Relaxed structures from a DFT study of Sn on B's site in BP (F-43m)

They can include metastable forms and reference structures, such as a clean host or a free molecule. Learned potentials proposed many of the starting structures, and made any amorphous part.

A periodic cell (B26P27Sn, charge +1), relaxed in r2SCAN:
54
Lattice="-6.8043 0 6.8043 0 6.8043 6.8043 -6.8043 6.8043 0" pbc="T T T"
B -2.305 2.31 0.018
B -4.498 4.497 0.018
B -2.3 0.015 2.311
B -4.535 2.269 2.28
B -0.015 2.304 2.31
B -6.788 4.502 2.31
B -2.268 4.538 2.28
B -4.503 6.792 2.311
P -3.402 3.403 3.404
P -5.671 5.673 3.411
P -7.936 7.938 3.411
B -6.803 2.312 4.503
B -9.067 4.543 4.542
B -4.532 4.536 4.545
B -11.299 6.802 4.501
B -6.804 6.805 4.547
B -2.309 6.808 4.501
B -9.075 9.075 4.545
B -4.54 9.068 4.542
B -6.804 11.299 4.503
P -5.674 3.411 5.673
P -7.937 5.673 5.669
P -3.405 5.676 5.673
P -10.202 7.935 5.673
P -5.67 7.937 5.67
P -7.933 10.2 5.673
B -4.5 2.308 6.808
B -6.805 4.543 6.81
B -9.068 6.804 6.81
B -4.539 6.806 6.81
B -6.802 9.067 6.81
B -9.107 11.303 6.808
P -7.936 3.413 7.935
P -10.199 5.673 7.935
P -5.671 5.674 7.934
P -7.936 7.937 7.934
P -3.408 7.937 7.935
P -10.206 10.208 7.918
P -5.671 10.197 7.935
P -12.301 8.119 8.129
P -8.11 12.297 8.129
B -4.537 4.541 9.069
B -6.804 6.805 9.072
B -9.07 9.07 9.069
P -7.933 5.677 10.2
P -10.208 7.93 10.198
P -5.675 7.934 10.2
P -12.481 10.206 10.198
P -7.93 10.209 10.198
P -10.203 12.485 10.197
P -8.148 8.155 12.276
P -12.263 12.26 12.275
P -10.206 10.207 12.472
Sn -6.803 6.806 13.569

A periodic cell (B26P27Sn, charge -1), relaxed in r2SCAN:
54
Lattice="-6.8043 0 6.8043 0 6.8043 6.8043 -6.8043 6.8043 0" pbc="T T T"
B -2.3 2.309 0.02
B -4.503 4.498 0.02
B -4.539 2.262 2.276
B -0.014 2.305 2.312
B -6.789 4.501 2.313
B -9.101 6.818 2.314
B -4.506 6.793 2.314
P -3.402 3.403 3.4
P -5.667 5.672 3.392
P -7.941 7.939 3.392
B -6.802 2.315 4.504
B -4.537 4.536 4.548
B -11.298 6.803 4.505
B -6.804 6.805 4.538
B -2.309 6.808 4.506
B -9.071 9.074 4.549
B -6.805 11.296 4.504
B -9.061 4.547 4.552
B -4.546 9.064 4.552
P -5.667 3.41 5.67
P -7.941 5.671 5.664
P -3.406 5.671 5.669
P -10.201 7.94 5.669
P -5.667 7.94 5.663
P -7.941 10.201 5.669
B -6.801 4.542 6.809
B -9.067 6.809 6.809
B -4.541 6.801 6.809
B -11.308 9.109 6.811
B -6.806 9.068 6.809
B -9.104 11.306 6.811
P -7.939 3.406 7.934
P -10.206 5.674 7.932
P -5.664 5.669 7.929
P -7.944 7.942 7.929
P -3.401 7.937 7.931
P -10.206 10.208 7.918
P -5.668 10.205 7.933
P -12.279 8.143 8.14
P -8.133 12.272 8.14
B -9.069 4.544 9.081
B -6.804 6.805 9.07
B -9.071 9.076 9.082
B -11.341 11.34 9.082
P -7.94 5.671 10.198
P -10.21 7.934 10.202
P -5.668 7.939 10.198
P -12.474 10.205 10.202
P -7.938 10.21 10.202
P -10.201 12.481 10.202
P -8.155 8.162 12.258
P -12.256 12.252 12.257
P -10.206 10.207 12.468
Sn -6.803 6.805 13.59

A periodic cell (B26P27Sn, atomic moments summing to 0.3 μB), relaxed in r2SCAN:
54
Lattice="-6.8043 0 6.8043 0 6.8043 6.8043 -6.8043 6.8043 0" pbc="T T T"
B -2.298 2.316 0.016
B -4.496 4.504 0.017
B -2.294 0.02 2.31
B -4.532 2.272 2.276
B -0.009 2.311 2.31
B -6.784 4.509 2.309
B -4.499 6.799 2.311
P -3.397 3.409 3.401
P -5.664 5.679 3.399
P -7.934 7.944 3.4
B -6.798 2.321 4.502
B -4.529 4.543 4.545
B -9.06 4.551 4.545
B -11.294 6.809 4.502
B -6.798 6.812 4.541
B -9.068 9.08 4.545
B -4.538 9.072 4.546
B -6.8 11.303 4.503
P -5.665 3.417 5.669
P -7.934 5.678 5.664
P -3.401 5.68 5.67
P -10.197 7.943 5.669
P -5.664 7.945 5.665
P -7.933 10.207 5.67
B -4.496 2.313 6.809
B -6.798 4.549 6.808
B -9.062 6.813 6.808
B -4.535 6.811 6.808
B -6.8 9.074 6.808
B -9.101 11.311 6.808
P -7.933 3.416 7.932
P -10.198 5.68 7.931
P -5.662 5.678 7.93
P -7.935 7.946 7.93
P -3.4 7.943 7.931
P -10.201 10.215 7.917
P -5.665 10.208 7.932
P -12.285 8.136 8.132
P -8.115 12.293 8.13
B -9.066 4.547 9.08
B -4.532 4.545 9.075
B -6.799 6.812 9.07
B -9.065 9.079 9.074
P -7.931 5.68 10.198
P -10.204 7.939 10.199
P -5.666 7.943 10.198
P -12.473 10.212 10.199
P -7.929 10.217 10.198
P -10.198 12.49 10.198
B -9.109 6.814 11.306
P -8.147 8.165 12.264
P -12.257 12.264 12.266
P -10.201 10.214 12.468
Sn -6.798 6.809 13.579

A periodic cell (B63P64Sn, atomic moments summing to 0.3 μB), relaxed in r2SCAN:
128
Lattice="-9.0723 0 9.0723 0 9.0723 9.0723 -9.0723 9.0723 0" pbc="T T T"
B -4.537 4.535 0.005
B -6.75 6.747 0.004
B -2.323 -0.001 2.324
B -4.539 2.268 2.27
B -6.802 4.532 2.27
B -2.269 4.535 2.269
B -9.068 6.748 2.322
B -4.534 6.801 2.27
B -6.75 9.064 2.322
B -9.073 11.392 2.324
P -3.401 3.402 3.402
P -5.671 5.672 3.402
P -7.939 7.941 3.412
P -10.208 10.209 3.41
B -4.535 0.005 4.536
B -6.802 2.267 4.534
B -9.067 4.536 4.535
B -4.536 4.533 4.537
B -0.005 4.535 4.538
B -11.342 6.802 4.541
B -6.803 6.801 4.539
B -2.269 6.8 4.535
B -9.074 9.072 4.544
B -4.536 9.066 4.536
B -11.342 11.34 4.54
B -6.803 11.34 4.541
P -5.671 3.402 5.672
P -7.939 5.674 5.673
P -3.401 5.672 5.672
P -10.21 7.939 5.674
P -5.672 7.94 5.672
P -12.471 10.209 5.673
P -7.937 10.21 5.674
P -10.207 12.474 5.673
B -6.748 -0.002 6.748
B -9.07 2.32 6.748
B -0.002 6.747 6.749
B -2.322 9.065 6.75
B -11.341 4.539 6.804
B -6.804 4.536 6.804
B -13.603 6.802 6.803
B -9.072 6.804 6.806
B -4.538 6.801 6.804
B -11.339 9.071 6.806
B -6.806 9.071 6.806
B -13.604 11.34 6.803
B -9.073 11.338 6.806
B -4.541 11.34 6.804
B -11.342 13.603 6.803
B -6.803 13.601 6.803
P -7.938 3.412 7.939
P -10.208 5.676 7.936
P -5.674 5.674 7.938
P -12.47 7.939 7.935
P -7.939 7.94 7.938
P -3.411 7.94 7.939
P -14.735 10.209 7.937
P -10.207 10.208 7.937
P -5.674 10.21 7.937
P -12.471 12.474 7.937
P -7.936 12.474 7.936
P -10.208 14.737 7.937
Sn -9.072 0.004 9.071
B -9.072 4.542 9.073
B -4.534 4.535 9.068
B -2.323 6.747 9.07
B -11.339 6.804 9.072
B -6.806 6.804 9.073
B -13.601 9.072 9.071
B -9.072 9.071 9.072
B -4.543 9.071 9.074
B -11.338 11.338 9.072
B -6.806 11.338 9.073
B -15.821 11.392 9.072
B -2.324 11.392 9.074
B -9.072 13.602 9.072
P -10.207 3.412 10.206
P -12.471 5.674 10.206
P -7.937 5.676 10.207
P -14.734 7.94 10.205
P -10.206 7.94 10.205
P -5.675 7.939 10.209
P -12.47 10.21 10.206
P -7.938 10.207 10.206
P -3.41 10.209 10.207
P -14.715 12.506 10.204
P -10.208 12.473 10.207
P -5.673 12.474 10.207
P -12.503 14.717 10.205
P -7.938 14.737 10.206
P -16.798 10.416 10.419
P -10.414 16.803 10.414
B -6.804 4.539 11.341
B -9.072 6.804 11.339
B -4.541 6.802 11.341
B -11.339 9.07 11.339
B -6.806 9.071 11.339
B -13.603 11.34 11.34
B -9.071 11.338 11.339
B -11.341 13.601 11.341
P -10.207 5.674 12.471
P -12.472 7.939 12.472
P -7.936 7.939 12.47
P -14.715 10.207 12.502
P -10.207 10.209 12.47
P -5.674 10.21 12.471
P -17.013 12.506 12.502
P -12.473 12.476 12.473
P -7.937 12.474 12.472
P -14.746 14.748 12.471
P -10.206 14.717 12.502
P -12.503 17.016 12.503
B -6.803 6.802 13.604
B -9.07 9.071 13.602
B -11.34 11.34 13.603
B -13.608 13.609 13.608
P -10.206 7.94 14.733
P -12.503 10.207 14.713
P -7.937 10.208 14.734
P -14.744 12.477 14.743
P -10.205 12.506 14.713
P -17.011 14.717 14.713
P -12.472 14.747 14.744
P -14.714 17.016 14.713
P -10.421 10.418 16.795
P -16.801 16.802 16.801
P -12.503 12.506 17.012
P -14.714 14.717 17.011

A periodic cell (B63P64Sn, charge +1), relaxed in r2SCAN:
128
Lattice="-9.0723 0 9.0723 0 9.0723 9.0723 -9.0723 9.0723 0" pbc="T T T"
B -2.324 2.324 0.001
B -4.536 4.536 0.004
B -6.748 6.749 -0.001
B -2.324 0.003 2.321
B -4.54 2.272 2.269
B -0.003 2.324 2.321
B -6.802 4.535 2.268
B -2.271 4.54 2.269
B -9.071 6.749 2.321
B -4.534 6.802 2.269
B -6.749 9.071 2.321
P -3.403 3.402 3.401
P -5.67 5.669 3.401
P -7.94 7.939 3.412
P -10.206 10.205 3.413
B -4.536 0.006 4.534
B -6.802 2.271 4.531
B -2.271 2.271 4.537
B -9.067 4.537 4.535
B -4.536 4.537 4.534
B -0.006 4.536 4.534
B -11.341 6.804 4.54
B -6.802 6.803 4.537
B -2.271 6.802 4.532
B -9.073 9.073 4.543
B -4.536 9.067 4.535
B -6.804 11.341 4.54
P -5.67 3.402 5.668
P -7.939 5.672 5.67
P -3.403 5.669 5.668
P -10.207 7.937 5.672
P -5.672 7.938 5.67
P -12.473 10.206 5.67
P -7.938 10.207 5.672
P -10.206 12.473 5.67
B -6.748 0.003 6.746
B -9.07 2.324 6.746
B -0.002 6.749 6.746
B -2.324 9.071 6.746
B -4.533 2.271 6.8
B -11.341 4.543 6.802
B -6.802 4.54 6.8
B -2.27 4.534 6.8
B -13.602 6.804 6.802
B -9.072 6.806 6.804
B -4.54 6.802 6.8
B -11.339 9.074 6.803
B -6.806 9.072 6.804
B -9.073 11.34 6.803
B -4.543 11.341 6.802
B -6.804 13.603 6.802
P -7.939 3.415 7.937
P -10.207 5.674 7.936
P -5.672 5.671 7.937
P -12.47 7.937 7.936
P -7.939 7.939 7.938
P -3.415 7.939 7.938
P -14.729 10.205 7.937
P -10.206 10.206 7.937
P -5.675 10.207 7.936
P -12.473 12.473 7.937
P -7.937 12.47 7.936
P -10.205 14.73 7.938
B -6.749 2.324 9.067
B -9.072 4.545 9.07
B -4.537 4.536 9.065
B -2.324 6.749 9.068
B -11.339 6.806 9.072
B -6.806 6.806 9.07
B -13.6 9.073 9.07
B -9.073 9.073 9.071
B -4.545 9.073 9.071
B -11.339 11.34 9.07
B -6.805 11.34 9.072
B -9.072 13.6 9.07
Sn -9.071 18.135 9.072
P -10.206 3.415 10.204
P -12.473 5.671 10.204
P -7.938 5.674 10.205
P -14.73 7.939 10.203
P -10.206 7.938 10.205
P -5.674 7.937 10.205
P -12.47 10.207 10.205
P -7.938 10.206 10.205
P -3.416 10.205 10.204
P -14.712 12.504 10.202
P -10.207 12.47 10.205
P -5.672 12.473 10.205
P -12.505 14.711 10.202
P -7.94 14.73 10.203
P -16.809 10.409 10.406
P -10.41 16.809 10.407
B -6.804 4.543 11.339
B -9.073 6.806 11.338
B -4.542 6.804 11.338
B -11.34 9.072 11.338
B -6.805 9.074 11.338
B -13.602 11.341 11.339
B -9.071 11.34 11.338
B -11.341 13.603 11.339
P -10.206 5.671 12.472
P -12.473 7.938 12.472
P -7.937 7.937 12.468
P -14.711 10.204 12.504
P -10.207 10.207 12.468
P -5.671 10.206 12.472
P -17.012 12.505 12.503
P -12.474 12.474 12.472
P -7.938 12.473 12.471
P -14.743 14.743 12.472
P -10.204 14.711 12.504
P -12.505 17.012 12.503
B -6.804 6.804 13.6
B -9.072 9.073 13.597
B -11.341 11.341 13.6
B -13.608 13.61 13.606
P -10.205 7.939 14.727
P -12.505 10.204 14.71
P -7.939 10.205 14.727
P -14.743 12.474 14.741
P -10.204 12.505 14.71
P -17.012 14.71 14.709
P -12.474 14.743 14.741
P -14.711 17.012 14.709
P -10.409 10.409 16.807
P -16.806 16.807 16.804
P -12.505 12.505 17.01
P -14.711 14.71 17.01

A periodic cell (B26P27Sn, net moment 1 μB), relaxed in HSE06:
54
Lattice="-6.8043 0 6.8043 0 6.8043 6.8043 -6.8043 6.8043 0" pbc="T T T"
B -2.298 2.316 0.016
B -4.496 4.504 0.017
B -2.294 0.02 2.31
B -4.532 2.272 2.276
B -0.009 2.311 2.31
B -6.784 4.509 2.309
B -4.499 6.799 2.311
P -3.397 3.409 3.401
P -5.664 5.679 3.399
P -7.934 7.944 3.4
B -6.798 2.321 4.502
B -4.529 4.543 4.545
B -9.06 4.551 4.545
B -11.294 6.809 4.502
B -6.798 6.812 4.541
B -9.068 9.08 4.545
B -4.538 9.072 4.546
B -6.8 11.303 4.503
P -5.665 3.417 5.669
P -7.934 5.678 5.664
P -3.401 5.68 5.67
P -10.197 7.943 5.669
P -5.664 7.945 5.665
P -7.933 10.207 5.67
B -4.496 2.313 6.809
B -6.798 4.549 6.808
B -9.062 6.813 6.808
B -4.535 6.811 6.808
B -6.8 9.074 6.808
B -9.101 11.311 6.808
P -7.933 3.416 7.932
P -10.198 5.68 7.931
P -5.662 5.678 7.93
P -7.935 7.946 7.93
P -3.4 7.943 7.931
P -10.201 10.215 7.917
P -5.665 10.208 7.932
P -12.285 8.136 8.132
P -8.115 12.293 8.13
B -9.066 4.547 9.08
B -4.532 4.545 9.075
B -6.799 6.812 9.07
B -9.065 9.079 9.074
P -7.931 5.68 10.198
P -10.204 7.939 10.199
P -5.666 7.943 10.198
P -12.473 10.212 10.199
P -7.929 10.217 10.198
P -10.198 12.49 10.198
B -9.109 6.814 11.306
P -8.147 8.165 12.264
P -12.257 12.264 12.266
P -10.201 10.214 12.468
Sn -6.798 6.809 13.579

A periodic cell (B26P27Sn, net moment 1 μB), relaxed in DD-RSH-CAM:
54
Lattice="-6.8043 0 6.8043 0 6.8043 6.8043 -6.8043 6.8043 0" pbc="T T T"
B -2.299 2.317 0.02
B -4.494 4.502 0.019
B -2.295 0.023 2.313
B -4.531 2.272 2.277
B -0.013 2.312 2.311
B -6.781 4.507 2.312
B -4.5 6.797 2.311
P -3.397 3.41 3.401
P -5.665 5.68 3.402
P -7.933 7.944 3.401
B -6.796 2.321 4.502
B -4.53 4.543 4.546
B -9.059 4.55 4.545
B -11.292 6.811 4.501
B -6.799 6.812 4.543
B -9.068 9.081 4.545
B -4.537 9.072 4.545
B -6.802 11.302 4.501
P -5.667 3.419 5.67
P -7.934 5.679 5.663
P -3.402 5.681 5.669
P -10.195 7.943 5.67
P -5.664 7.945 5.662
P -7.931 10.205 5.67
B -4.498 2.313 6.807
B -6.799 4.552 6.808
B -9.061 6.813 6.808
B -4.537 6.81 6.808
B -6.798 9.072 6.808
B -9.101 11.31 6.808
P -7.932 3.419 7.931
P -10.196 5.681 7.93
P -5.662 5.676 7.93
P -7.936 7.947 7.93
P -3.402 7.942 7.93
P -10.201 10.213 7.915
P -5.665 10.205 7.931
P -12.282 8.141 8.137
P -8.123 12.285 8.141
B -9.066 4.547 9.081
B -4.531 4.543 9.075
B -6.799 6.812 9.068
B -9.066 9.079 9.076
P -7.93 5.682 10.196
P -10.205 7.937 10.197
P -5.667 7.942 10.195
P -12.473 10.211 10.196
P -7.928 10.216 10.197
P -10.198 12.489 10.197
B -9.108 6.814 11.307
P -8.151 8.171 12.261
P -12.247 12.254 12.256
P -10.201 10.213 12.467
Sn -6.799 6.821 13.576

A periodic cell (B26P27Sn, charge +1), relaxed in HSE06:
54
Lattice="-6.8043 0 6.8043 0 6.8043 6.8043 -6.8043 6.8043 0" pbc="T T T"
B -2.305 2.31 0.018
B -4.498 4.497 0.018
B -2.3 0.015 2.311
B -4.535 2.269 2.28
B -0.015 2.304 2.31
B -6.788 4.502 2.31
B -2.268 4.538 2.28
B -4.503 6.792 2.311
P -3.402 3.403 3.404
P -5.671 5.673 3.411
P -7.936 7.938 3.411
B -6.803 2.312 4.503
B -9.067 4.543 4.542
B -4.532 4.536 4.545
B -11.299 6.802 4.501
B -6.804 6.805 4.547
B -2.309 6.808 4.501
B -9.075 9.075 4.545
B -4.54 9.068 4.542
B -6.804 11.299 4.503
P -5.674 3.411 5.673
P -7.937 5.673 5.669
P -3.405 5.676 5.673
P -10.202 7.935 5.673
P -5.67 7.937 5.67
P -7.933 10.2 5.673
B -4.5 2.308 6.808
B -6.805 4.543 6.81
B -9.068 6.804 6.81
B -4.539 6.806 6.81
B -6.802 9.067 6.81
B -9.107 11.303 6.808
P -7.936 3.413 7.935
P -10.199 5.673 7.935
P -5.671 5.674 7.934
P -7.936 7.937 7.934
P -3.408 7.937 7.935
P -10.206 10.208 7.918
P -5.671 10.197 7.935
P -12.301 8.119 8.129
P -8.11 12.297 8.129
B -4.537 4.541 9.069
B -6.804 6.805 9.072
B -9.07 9.07 9.069
P -7.933 5.677 10.2
P -10.208 7.93 10.198
P -5.675 7.934 10.2
P -12.481 10.206 10.198
P -7.93 10.209 10.198
P -10.203 12.485 10.197
P -8.148 8.155 12.276
P -12.263 12.26 12.275
P -10.206 10.207 12.472
Sn -6.803 6.806 13.569

A periodic cell (B26P27Sn, atomic moments summing to 0.2 μB), relaxed in HSE06:
54
Lattice="-6.8043 0 6.8043 0 6.8043 6.8043 -6.8043 6.8043 0" pbc="T T T"
B -2.298 2.316 0.016
B -4.496 4.504 0.017
B -2.294 0.02 2.31
B -4.532 2.272 2.276
B -0.009 2.311 2.31
B -6.784 4.509 2.309
B -4.499 6.799 2.311
P -3.397 3.409 3.401
P -5.664 5.679 3.399
P -7.934 7.944 3.4
B -6.798 2.321 4.502
B -4.529 4.543 4.545
B -9.06 4.551 4.545
B -11.294 6.809 4.502
B -6.798 6.812 4.541
B -9.068 9.08 4.545
B -4.538 9.072 4.546
B -6.8 11.303 4.503
P -5.665 3.417 5.669
P -7.934 5.678 5.664
P -3.401 5.68 5.67
P -10.197 7.943 5.669
P -5.664 7.945 5.665
P -7.933 10.207 5.67
B -4.496 2.313 6.809
B -6.798 4.549 6.808
B -9.062 6.813 6.808
B -4.535 6.811 6.808
B -6.8 9.074 6.808
B -9.101 11.311 6.808
P -7.933 3.416 7.932
P -10.198 5.68 7.931
P -5.662 5.678 7.93
P -7.935 7.946 7.93
P -3.4 7.943 7.931
P -10.201 10.215 7.917
P -5.665 10.208 7.932
P -12.285 8.136 8.132
P -8.115 12.293 8.13
B -9.066 4.547 9.08
B -4.532 4.545 9.075
B -6.799 6.812 9.07
B -9.065 9.079 9.074
P -7.931 5.68 10.198
P -10.204 7.939 10.199
P -5.666 7.943 10.198
P -12.473 10.212 10.199
P -7.929 10.217 10.198
P -10.198 12.49 10.198
B -9.109 6.814 11.306
P -8.147 8.165 12.264
P -12.257 12.264 12.266
P -10.201 10.214 12.468
Sn -6.798 6.809 13.579

A periodic cell (B26P27Sn, charge -1), relaxed in HSE06:
54
Lattice="-6.8043 0 6.8043 0 6.8043 6.8043 -6.8043 6.8043 0" pbc="T T T"
B -2.3 2.309 0.02
B -4.503 4.498 0.02
B -4.539 2.262 2.276
B -0.014 2.305 2.312
B -6.789 4.501 2.313
B -9.101 6.818 2.314
B -4.506 6.793 2.314
P -3.402 3.403 3.4
P -5.667 5.672 3.392
P -7.941 7.939 3.392
B -6.802 2.315 4.504
B -4.537 4.536 4.548
B -11.298 6.803 4.505
B -6.804 6.805 4.538
B -2.309 6.808 4.506
B -9.071 9.074 4.549
B -6.805 11.296 4.504
B -9.061 4.547 4.552
B -4.546 9.064 4.552
P -5.667 3.41 5.67
P -7.941 5.671 5.664
P -3.406 5.671 5.669
P -10.201 7.94 5.669
P -5.667 7.94 5.663
P -7.941 10.201 5.669
B -6.801 4.542 6.809
B -9.067 6.809 6.809
B -4.541 6.801 6.809
B -11.308 9.109 6.811
B -6.806 9.068 6.809
B -9.104 11.306 6.811
P -7.939 3.406 7.934
P -10.206 5.674 7.932
P -5.664 5.669 7.929
P -7.944 7.942 7.929
P -3.401 7.937 7.931
P -10.206 10.208 7.918
P -5.668 10.205 7.933
P -12.279 8.143 8.14
P -8.133 12.272 8.14
B -9.069 4.544 9.081
B -6.804 6.805 9.07
B -9.071 9.076 9.082
B -11.341 11.34 9.082
P -7.94 5.671 10.198
P -10.21 7.934 10.202
P -5.668 7.939 10.198
P -12.474 10.205 10.202
P -7.938 10.21 10.202
P -10.201 12.481 10.202
P -8.155 8.162 12.258
P -12.256 12.252 12.257
P -10.206 10.207 12.468
Sn -6.803 6.805 13.59

A periodic cell (B26P27Sn, charge +1), relaxed in DD-RSH-CAM:
54
Lattice="-6.8043 0 6.8043 0 6.8043 6.8043 -6.8043 6.8043 0" pbc="T T T"
B -2.305 2.31 0.018
B -4.498 4.497 0.018
B -2.3 0.015 2.311
B -4.535 2.269 2.28
B -0.015 2.304 2.31
B -6.788 4.502 2.31
B -2.268 4.538 2.28
B -4.503 6.792 2.311
P -3.402 3.403 3.404
P -5.671 5.673 3.411
P -7.936 7.938 3.411
B -6.803 2.312 4.503
B -9.067 4.543 4.542
B -4.532 4.536 4.545
B -11.299 6.802 4.501
B -6.804 6.805 4.547
B -2.309 6.808 4.501
B -9.075 9.075 4.545
B -4.54 9.068 4.542
B -6.804 11.299 4.503
P -5.674 3.411 5.673
P -7.937 5.673 5.669
P -3.405 5.676 5.673
P -10.202 7.935 5.673
P -5.67 7.937 5.67
P -7.933 10.2 5.673
B -4.5 2.308 6.808
B -6.805 4.543 6.81
B -9.068 6.804 6.81
B -4.539 6.806 6.81
B -6.802 9.067 6.81
B -9.107 11.303 6.808
P -7.936 3.413 7.935
P -10.199 5.673 7.935
P -5.671 5.674 7.934
P -7.936 7.937 7.934
P -3.408 7.937 7.935
P -10.206 10.208 7.918
P -5.671 10.197 7.935
P -12.301 8.119 8.129
P -8.11 12.297 8.129
B -4.537 4.541 9.069
B -6.804 6.805 9.072
B -9.07 9.07 9.069
P -7.933 5.677 10.2
P -10.208 7.93 10.198
P -5.675 7.934 10.2
P -12.481 10.206 10.198
P -7.93 10.209 10.198
P -10.203 12.485 10.197
P -8.148 8.155 12.276
P -12.263 12.26 12.275
P -10.206 10.207 12.472
Sn -6.803 6.806 13.569

A periodic cell (B26P27Sn, atomic moments summing to 0.2 μB), relaxed in DD-RSH-CAM:
54
Lattice="-6.8043 0 6.8043 0 6.8043 6.8043 -6.8043 6.8043 0" pbc="T T T"
B -2.298 2.316 0.016
B -4.496 4.504 0.017
B -2.294 0.02 2.31
B -4.532 2.272 2.276
B -0.009 2.311 2.31
B -6.784 4.509 2.309
B -4.499 6.799 2.311
P -3.397 3.409 3.401
P -5.664 5.679 3.399
P -7.934 7.944 3.4
B -6.798 2.321 4.502
B -4.529 4.543 4.545
B -9.06 4.551 4.545
B -11.294 6.809 4.502
B -6.798 6.812 4.541
B -9.068 9.08 4.545
B -4.538 9.072 4.546
B -6.8 11.303 4.503
P -5.665 3.417 5.669
P -7.934 5.678 5.664
P -3.401 5.68 5.67
P -10.197 7.943 5.669
P -5.664 7.945 5.665
P -7.933 10.207 5.67
B -4.496 2.313 6.809
B -6.798 4.549 6.808
B -9.062 6.813 6.808
B -4.535 6.811 6.808
B -6.8 9.074 6.808
B -9.101 11.311 6.808
P -7.933 3.416 7.932
P -10.198 5.68 7.931
P -5.662 5.678 7.93
P -7.935 7.946 7.93
P -3.4 7.943 7.931
P -10.201 10.215 7.917
P -5.665 10.208 7.932
P -12.285 8.136 8.132
P -8.115 12.293 8.13
B -9.066 4.547 9.08
B -4.532 4.545 9.075
B -6.799 6.812 9.07
B -9.065 9.079 9.074
P -7.931 5.68 10.198
P -10.204 7.939 10.199
P -5.666 7.943 10.198
P -12.473 10.212 10.199
P -7.929 10.217 10.198
P -10.198 12.49 10.198
B -9.109 6.814 11.306
P -8.147 8.165 12.264
P -12.257 12.264 12.266
P -10.201 10.214 12.468
Sn -6.798 6.809 13.579

A periodic cell (B26P27Sn, charge -1), relaxed in DD-RSH-CAM:
54
Lattice="-6.8043 0 6.8043 0 6.8043 6.8043 -6.8043 6.8043 0" pbc="T T T"
B -2.3 2.309 0.02
B -4.503 4.498 0.02
B -4.539 2.262 2.276
B -0.014 2.305 2.312
B -6.789 4.501 2.313
B -9.101 6.818 2.314
B -4.506 6.793 2.314
P -3.402 3.403 3.4
P -5.667 5.672 3.392
P -7.941 7.939 3.392
B -6.802 2.315 4.504
B -4.537 4.536 4.548
B -11.298 6.803 4.505
B -6.804 6.805 4.538
B -2.309 6.808 4.506
B -9.071 9.074 4.549
B -6.805 11.296 4.504
B -9.061 4.547 4.552
B -4.546 9.064 4.552
P -5.667 3.41 5.67
P -7.941 5.671 5.664
P -3.406 5.671 5.669
P -10.201 7.94 5.669
P -5.667 7.94 5.663
P -7.941 10.201 5.669
B -6.801 4.542 6.809
B -9.067 6.809 6.809
B -4.541 6.801 6.809
B -11.308 9.109 6.811
B -6.806 9.068 6.809
B -9.104 11.306 6.811
P -7.939 3.406 7.934
P -10.206 5.674 7.932
P -5.664 5.669 7.929
P -7.944 7.942 7.929
P -3.401 7.937 7.931
P -10.206 10.208 7.918
P -5.668 10.205 7.933
P -12.279 8.143 8.14
P -8.133 12.272 8.14
B -9.069 4.544 9.081
B -6.804 6.805 9.07
B -9.071 9.076 9.082
B -11.341 11.34 9.082
P -7.94 5.671 10.198
P -10.21 7.934 10.202
P -5.668 7.939 10.198
P -12.474 10.205 10.202
P -7.938 10.21 10.202
P -10.201 12.481 10.202
P -8.155 8.162 12.258
P -12.256 12.252 12.257
P -10.206 10.207 12.468
Sn -6.803 6.805 13.59
